Relaxed structures: Mg3ZnO4

In Mg3ZnO4, every Zn atom was replaced by Cu, Cd or Sn. Each began in the structure of Mg3ZnO4, and the atoms and the lattice relaxed within its symmetry.

Mg3SnO4 (C2/m), unstable to distortion according to a learned potential, relaxed in PBE (VASP):
{"group": "C2/m", "cell": {"a": 10.365, "b": 3.07, "c": 6.031, "beta": 98.16}, "sites": [["Mg", "2d", 0, 0.5, 0.5], ["Mg", "4i", 0.2427, 0, 0.708], ["O", "4i", 0.1281, 0, 0.3884], ["O", "4i", 0.1356, 0.5, 0.8082], ["Sn", "2a", 0, 0, 0]]}

Mg3SnO4 (C2/m), held on the lattice of Mg3ZnO4, relaxed in PBE (VASP):
{"group": "C2/m", "cell": {"a": 10.011, "b": 3.022, "c": 5.228, "beta": 100.09}, "sites": [["Mg", "2d", 0, 0.5, 0.5], ["Mg", "4i", 0.243, 0.5, 0.2552], ["O", "4i", 0.1277, 0, 0.4047], ["O", "4i", 0.15, 0.5, 0.8497], ["Sn", "2a", 0, 0, 0]]}
